Monoclinic Sn4C5 from first principles

Sn4C5 was modelled from Zr4N5 (C2/m) by replacing Zr by Sn, then replacing N by C.

We optimised the atoms and lattice with plane-wave PBEsol in our DFT code, keeping the symmetry. We then ran the hybrid HSE06 (our DFT code) on the result. For comparison we relaxed it with the machine-learned potential SevenNet-l3i5.

Computing times, on virtual CPUs of a shared AMD EPYC server
Method | k-points | One run
PBEsol (our DFT code) | 10×10×10 | 97 s on 1 CPU
r2SCAN (VASP) | 10×10×10 | not given
HSE06 (our DFT code) | 10×10×10 | 45 s on 16 CPUs
SevenNet-l3i5 | n/a | under 1 s on 1 CPU
One run is the wall time to compute the 9-atom cell from scratch, at fixed geometry with those k-points, plus any analysis of its bands, orbitals and charges, which differs between methods.

The formation energy's elemental references include diamond-cubic C. HSE06 tends to make a metal's bands too wide and its moments too large, so a GGA is often nearer to measurement. The density of states is a broadened average over interpolated bands, and can be 20% or more from the value at the Fermi level itself.

Monoclinic, C2/m (No. 12), with a = 11.388 Å, b = 3.309 Å, c = 8.446 Å, β = 124.3°
C 2a (0, 0, 0), 4i (0.7951, 0, 0.178), 4i (0.6249, 0, 0.369)
Sn 4i (0.2340, 0, 0.314), 4i (0.4110, 0, 0.115)

Formation energy (eV/atom): PBEsol gives 1.599, SevenNet-l3i5 gives 1.542
Volume per atom (Å³): PBEsol gives 14.61, SevenNet-l3i5 gives 14.89
Bulk modulus (GPa): PBEsol gives 122, SevenNet-l3i5 gives 120
Density of states at E_F (states/eV per atom): PBEsol gives 0.57, HSE06 gives 0.48
Shear modulus (GPa): PBEsol gives 54, SevenNet-l3i5 gives 40
Debye temperature from elasticity (K): PBEsol gives 383, SevenNet-l3i5 gives 336
Highest phonon at Γ (cm⁻¹): PBEsol gives 653, SevenNet-l3i5 gives 652

It has no band gap in PBEsol, and the states at the Fermi level are mainly C p. It has none in HSE06 either.

At 0 K, PBEsol finds no imaginary vibration at the zone centre. In PBEsol it is unstable against its elements.